Relaxed structures: Zr4ZnC2Bi

One point defect at a time was put into Zr4ZnC2Bi: C vacancy; Zr-on-Bi antisite. The perfect cell has 32 atoms. Its lattice was held, and the atoms relaxed.

A neutral C vacancy in Zr4ZnC2Bi (P-6m2), 32-atom cell, relaxed in r2SCAN:
{"group": "P3m1", "cell": {"a": 6.782, "c": 14.384}, "sites": [["Bi", "1b", "1/3", "2/3", 0.497], ["Bi", "3d", 0.333, 0.1665, 0.5004], ["C", "1a", 0, 0, 0.755], ["C", "3d", 0.0025, 0.5013, 0.7578], ["C", "3d", 0.0027, 0.5014, 0.2425], ["Zn", "1c", "2/3", "1/3", 0.0001], ["Zn", "3d", 0.1488, 0.2976, 0.0013], ["Zr", "1b", "1/3", "2/3", 0.1551], ["Zr", "1b", "1/3", "2/3", 0.8477], ["Zr", "1c", "2/3", "1/3", 0.329], ["Zr", "1c", "2/3", "1/3", 0.6719], ["Zr", "3d", 0.1676, 0.3352, 0.6712], ["Zr", "3d", 0.1714, 0.3427, 0.3296], ["Zr", "3d", 0.3319, 0.1659, 0.8421], ["Zr", "3d", 0.3478, 0.1739, 0.1557]]}

A neutral C vacancy in Zr4ZnC2Bi (P-6m2), 32-atom cell, relaxed in PBEsol:
{"group": "P3m1", "cell": {"a": 6.708, "c": 14.293}, "sites": [["Bi", "1c", "2/3", "1/3", 0.4976], ["Bi", "3d", 0.1669, 0.3338, 0.5001], ["C", "1b", "1/3", "2/3", 0.7562], ["C", "3d", 0.3357, 0.1679, 0.7583], ["C", "3d", 0.3361, 0.1681, 0.2418], ["Zn", "1a", 0, 0, 0.0003], ["Zn", "3d", 0.0336, 0.5168, 0.0013], ["Zr", "1a", 0, 0, 0.3288], ["Zr", "1a", 0, 0, 0.6719], ["Zr", "1c", "2/3", "1/3", 0.1541], ["Zr", "1c", "2/3", "1/3", 0.8479], ["Zr", "3d", 0.1598, 0.3196, 0.1554], ["Zr", "3d", 0.1671, 0.3341, 0.8425], ["Zr", "3d", 0.5008, 0.0016, 0.6713], ["Zr", "3d", 0.5048, 0.0096, 0.3294]]}

A neutral Zr-on-Bi antisite in Zr4ZnC2Bi (P-6m2), 32-atom cell, relaxed in r2SCAN:
{"group": "P-6m2", "cell": {"a": 6.782, "c": 14.384}, "sites": [["Bi", "3k", 0.5006, 0.0012, 0.5], ["C", "2i", "2/3", "1/3", 0.2432], ["C", "6n", 0.1673, 0.3346, 0.24], ["Zn", "1c", "1/3", "2/3", 0], ["Zn", "3j", 0.3519, 0.1759, 0], ["Zr", "1b", 0, 0, 0.5], ["Zr", "2g", 0, 0, 0.151], ["Zr", "2h", "1/3", "2/3", 0.3269], ["Zr", "6n", 0.3276, 0.1638, 0.3266], ["Zr", "6n", 0.5006, 0.0011, 0.1551]]}

A neutral Zr-on-Bi antisite in Zr4ZnC2Bi (P-6m2), 32-atom cell, relaxed in PBEsol:
{"group": "P-6m2", "cell": {"a": 6.708, "c": 14.293}, "sites": [["Bi", "3k", 0.1671, 0.3341, 0.5], ["C", "2h", "1/3", "2/3", 0.2428], ["C", "6n", 0.3327, 0.1663, 0.2404], ["Zn", "1a", 0, 0, 0], ["Zn", "3j", 0.0149, 0.5074, 0], ["Zr", "1f", "2/3", "1/3", 0.5], ["Zr", "2g", 0, 0, 0.3274], ["Zr", "2i", "2/3", "1/3", 0.1522], ["Zr", "6n", 0.167, 0.334, 0.1554], ["Zr", "6n", 0.5022, 0.0044, 0.3275]]}
